Relaxed structures: In7NP6

In In7NP6, every P atom was replaced by As or Sb. Each began in the structure of In7NP6, and the atoms and the lattice relaxed within its symmetry.

In7NP6 (R3m), relaxed in PBE0:
{"group": "R3m", "cell": {"a": 4.083, "c": 70.032}, "sites": [["In", "3a", 0, 0, 0.0015], ["In", "3a", 0, 0, 0.1382], ["In", "3a", 0, 0, 0.2856], ["In", "3a", 0, 0, 0.433], ["In", "3a", 0, 0, 0.5698], ["In", "3a", 0, 0, 0.7173], ["In", "3a", 0, 0, 0.854], ["N", "3a", 0, 0, 0.1072], ["P", "3a", 0, 0, 0.2493], ["P", "3a", 0, 0, 0.3967], ["P", "3a", 0, 0, 0.5335], ["P", "3a", 0, 0, 0.681], ["P", "3a", 0, 0, 0.8177], ["P", "3a", 0, 0, 0.9652]]}
